Relaxed structures: LaSc2In3

In LaSc2In3, a fraction x of the In atoms was replaced by Ga. Every composition used one cell of 12 atoms with 6 of these sites, and the atoms and the lattice relaxed.

LaSc2In3 (P4/mmm), relaxed in SG4 (VASP):
{"group": "P4/mmm", "cell": {"a": 3.604, "c": 11.169}, "sites": [["In", "1d", 0.5, 0.5, 0.5], ["In", "2h", 0.5, 0.5, 0.197], ["La", "1a", 0, 0, 0], ["Sc", "2g", 0, 0, 0.3479]]}

LaSc2In3 (P4/mmm), relaxed in HSE06 (our DFT code):
{"group": "P4/mmm", "cell": {"a": 3.66, "c": 11.229}, "sites": [["In", "1d", 0.5, 0.5, 0.5], ["In", "2h", 0.5, 0.5, 0.1982], ["La", "1a", 0, 0, 0], ["Sc", "2g", 0, 0, 0.3485]]}

LaSc2In2Ga (I4/mmm), relaxed in PBEsol (our DFT code):
{"group": "I4/mmm", "cell": {"a": 5.021, "c": 21.826}, "sites": [["Ga", "4e", 0, 0, 0.3487], ["In", "2a", 0, 0, 0], ["In", "2b", 0, 0, 0.5], ["In", "4e", 0, 0, 0.1523], ["La", "4d", 0, 0.5, 0.25], ["Sc", "8g", 0, 0.5, 0.0793]]}

LaSc2In2Ga (I4/mmm), relaxed in r2SCAN+SOC (our DFT code):
{"group": "I4/mmm", "cell": {"a": 5.095, "c": 21.978}, "sites": [["Ga", "4e", 0, 0, 0.3497], ["In", "2a", 0, 0, 0], ["In", "2b", 0, 0, 0.5], ["In", "4e", 0, 0, 0.1517], ["La", "4d", 0, 0.5, 0.25], ["Sc", "8g", 0, 0.5, 0.079]]}

La2Sc4In3Ga3 (I4/mmm), relaxed in PBEsol (our DFT code):
{"group": "I4/mmm", "cell": {"a": 4.98, "c": 21.632}, "sites": [["Ga", "2b", 0, 0, 0.5], ["Ga", "4e", 0, 0, 0.1501], ["In", "2a", 0, 0, 0], ["In", "4e", 0, 0, 0.3494], ["La", "4d", 0, 0.5, 0.25], ["Sc", "8g", 0, 0.5, 0.076]]}

La2Sc4In3Ga3 (I4/mmm), relaxed in SG4 (VASP):
{"group": "I4/mmm", "cell": {"a": 4.986, "c": 21.64}, "sites": [["Ga", "2b", 0, 0, 0.5], ["Ga", "4e", 0, 0, 0.1505], ["In", "2a", 0, 0, 0], ["In", "4e", 0, 0, 0.3491], ["La", "4d", 0, 0.5, 0.25], ["Sc", "8g", 0, 0.5, 0.0762]]}

La2Sc4In3Ga3 (I4/mmm), relaxed in r2SCAN+SOC (our DFT code):
{"group": "I4/mmm", "cell": {"a": 5.048, "c": 21.804}, "sites": [["Ga", "2b", 0, 0, 0.5], ["Ga", "4e", 0, 0, 0.1492], ["In", "2a", 0, 0, 0], ["In", "4e", 0, 0, 0.35], ["La", "4d", 0, 0.5, 0.25], ["Sc", "8g", 0, 0.5, 0.0757]]}

La2Sc4In3Ga3 (I4/mmm), relaxed in HSE06 (our DFT code):
{"group": "I4/mmm", "cell": {"a": 5.06, "c": 21.805}, "sites": [["Ga", "2b", 0, 0, 0.5], ["Ga", "4e", 0, 0, 0.1499], ["In", "2a", 0, 0, 0], ["In", "4e", 0, 0, 0.3496], ["La", "4d", 0, 0.5, 0.25], ["Sc", "8g", 0, 0.5, 0.0759]]}

La2Sc4InGa5 (I4/mmm), relaxed in PBEsol (our DFT code):
{"group": "I4/mmm", "cell": {"a": 4.898, "c": 21.054}, "sites": [["Ga", "2b", 0, 0, 0.5], ["Ga", "4e", 0, 0, 0.1514], ["Ga", "4e", 0, 0, 0.3492], ["In", "2a", 0, 0, 0], ["La", "4d", 0, 0.5, 0.25], ["Sc", "8g", 0, 0.5, 0.0799]]}

La2Sc4InGa5 (I4/mmm), relaxed in r2SCAN+SOC (our DFT code):
{"group": "I4/mmm", "cell": {"a": 4.964, "c": 21.21}, "sites": [["Ga", "2b", 0, 0, 0.5], ["Ga", "4e", 0, 0, 0.1505], ["Ga", "4e", 0, 0, 0.35], ["In", "2a", 0, 0, 0], ["La", "4d", 0, 0.5, 0.25], ["Sc", "8g", 0, 0.5, 0.0795]]}

LaSc2Ga3 (P4/mmm), relaxed in PBEsol (our DFT code):
{"group": "P4/mmm", "cell": {"a": 3.426, "c": 10.432}, "sites": [["Ga", "1d", 0.5, 0.5, 0.5], ["Ga", "2h", 0.5, 0.5, 0.2009], ["La", "1a", 0, 0, 0], ["Sc", "2g", 0, 0, 0.3476]]}

LaSc2Ga3 (P4/mmm), relaxed in SG4 (VASP):
{"group": "P4/mmm", "cell": {"a": 3.429, "c": 10.436}, "sites": [["Ga", "1d", 0.5, 0.5, 0.5], ["Ga", "2h", 0.5, 0.5, 0.2001], ["La", "1a", 0, 0, 0], ["Sc", "2g", 0, 0, 0.3472]]}

LaSc2Ga3 (P4/mmm), relaxed in r2SCAN+SOC (our DFT code):
{"group": "P4/mmm", "cell": {"a": 3.471, "c": 10.517}, "sites": [["Ga", "1d", 0.5, 0.5, 0.5], ["Ga", "2h", 0.5, 0.5, 0.2024], ["La", "1a", 0, 0, 0], ["Sc", "2g", 0, 0, 0.3481]]}
